Crystal record: RuNi2Cu (Cmmm)

RuNi2Cu was built from CoNi2Cu (Cmmm; itself made from Cu by substitution) by replacing Co by Ru.

LDA: plane-wave DFT (VASP), gave the structure
MACE-MPA-0: machine-learned potential, relaxed for itself

Computing times, on virtual CPUs of a shared server
Method | k-points | One run
LDA (VASP) | 9×9×15 | 98 s on 1 CPU
MACE-MPA-0 | n/a | under 1 s on 1 CPU
One run is the wall time to compute the 4-atom cell from scratch, at fixed geometry with those k-points, plus any analysis of its bands, orbitals and charges, which differs between methods.

The density of states is a broadened average over interpolated bands, and can be 20% or more from the value at the Fermi level itself. The properties listed below are for a state with no moment on Ni. The Fermi velocity is from interpolated bands, which at times puts it 10 to 20% too low.

{"space_group": "Cmmm (No. 65)", "abc_angstrom": [5.019, 7.144, 2.487], "angles": [90, 90, 90], "sites": [["Ru", "2c", 0, 0.5, 0.5], ["Ni", "4e", 0.25, 0.25, 0], ["Cu", "2d", 0, 0, 0.5]]}

At 0 K, MACE-MPA-0 finds no imaginary vibration in a supercell of 64 atoms. In LDA it is unstable against its elements.

Formation energy (eV/atom): LDA gives 0.134, MACE-MPA-0 gives 0.134
Volume per atom (Å³): LDA gives 11.15, MACE-MPA-0 gives 12.08
Bulk modulus (GPa): MACE-MPA-0 gives 210
Density of states at E_F (states/eV per atom): LDA gives 1.38
Mean Fermi velocity (10⁵ m/s): LDA gives 2.4

It has no band gap in LDA, and the states at the Fermi level are mainly Ni d and Ru d.